Relaxed structures: Sc4AlN5

Films of Sc4AlN5 with (100) faces were cut to different thicknesses. Each has the bulk's composition, and bare surfaces. Indices refer to the conventional cell of the ordered crystal (C2/m). On the cubic axes of the simpler crystal in which Al and Sc aren't told apart, (100) is of the type {211}. The in-plane lattice was held at the bulk's, and all atoms relaxed.

The (100) surface of Sc4AlN5 (C2/m), 4.5 Å film, relaxed in PBE (Quantum ESPRESSO):
10
Lattice="3.136 0 0 0 7.6805 0 0 0 16.6485" pbc="T T F"
N 1.568 0.157 6.82
Sc 1.568 3.684 6.842
Sc 0 6.698 7.215
N 0 2.623 7.462
Al 1.568 1.311 8.324
N 1.568 5.151 8.324
N 0 7.679 9.186
Sc 0 3.604 9.434
N 1.568 2.465 9.829
Sc 1.568 6.618 9.807

The (100) surface of Sc4AlN5 (C2/m), 9.1 Å film, relaxed in PBE (Quantum ESPRESSO):
20
Lattice="3.136 0 0 0 7.6805 0 0 0 21.191" pbc="T T F"
Sc 1.568 3.472 6.725
N 1.568 0.119 6.831
Sc 0 6.663 7.319
N 0 2.543 7.547
N 1.568 5.017 8.117
Al 1.568 1.205 8.374
Sc 0 3.891 9.246
N 0 0.11 9.258
Sc 1.568 6.472 10.139
N 1.568 2.567 10.16
N 0 5.206 11.031
Sc 0 1.3 11.052
Sc 1.568 3.882 11.945
N 1.568 7.663 11.933
Al 0 6.568 12.817
N 0 2.756 13.074
N 1.568 5.229 13.644
Sc 1.568 1.109 13.872
N 0 7.654 14.36
Sc 0 4.301 14.466

The (100) surface of Sc4AlN5 (C2/m), 13.6 Å film, relaxed in PBE (Quantum ESPRESSO):
30
Lattice="3.136 0 0 0 7.6805 0 0 0 25.7335" pbc="T T F"
Sc 1.568 3.481 6.725
N 1.568 0.12 6.849
Sc 0 6.665 7.334
N 0 2.548 7.534
N 1.568 5.019 8.121
Al 1.568 1.217 8.383
Sc 0 3.891 9.243
N 0 0.092 9.273
N 1.568 2.564 10.125
Sc 1.568 6.484 10.155
Sc 0 1.323 11.048
N 0 5.208 11.049
Sc 1.568 3.922 11.961
N 1.568 7.639 12.026
N 0 2.622 12.867
Al 0 6.462 12.867
N 1.568 5.285 13.707
Sc 1.568 1.321 13.773
N 0 0.036 14.684
Sc 0 3.92 14.686
N 1.568 2.679 15.609
Sc 1.568 6.439 15.578
Sc 0 1.352 16.49
N 0 5.151 16.46
Al 1.568 4.027 17.351
N 1.568 0.225 17.613
N 0 2.696 18.2
Sc 0 6.258 18.4
N 1.568 5.123 18.885
Sc 1.568 1.762 19.009

The (100) surface of Sc4AlN5 (C2/m), 18.2 Å film, relaxed in PBE (Quantum ESPRESSO):
40
Lattice="3.136 0 0 0 7.6805 0 0 0 30.276" pbc="T T F"
Sc 1.568 3.479 6.727
N 1.568 0.117 6.851
Sc 0 6.665 7.337
N 0 2.545 7.537
N 1.568 5.016 8.121
Al 1.568 1.215 8.384
Sc 0 3.891 9.245
N 0 0.092 9.275
N 1.568 2.564 10.128
Sc 1.568 6.485 10.161
Sc 0 1.323 11.049
N 0 5.206 11.052
Sc 1.568 3.923 11.962
N 1.568 7.64 12.023
N 0 2.625 12.876
Al 0 6.474 12.879
N 1.568 5.268 13.718
Sc 1.568 1.319 13.773
N 0 0.029 14.654
Sc 0 3.934 14.687
N 1.568 2.685 15.622
Sc 1.568 6.46 15.589
Sc 0 1.395 16.503
N 0 5.127 16.558
N 1.568 0.089 17.4
Al 1.568 3.92 17.397
N 0 2.755 18.253
Sc 0 6.471 18.314
Sc 1.568 1.391 19.227
N 1.568 5.189 19.224
N 0 0.15 20.148
Sc 0 3.91 20.115
N 1.568 2.622 21.001
Sc 1.568 6.503 21.031
Al 0 1.499 21.892
N 0 5.379 22.155
N 1.568 0.169 22.739
Sc 1.568 3.73 22.939
N 0 2.597 23.425
Sc 0 6.915 23.549
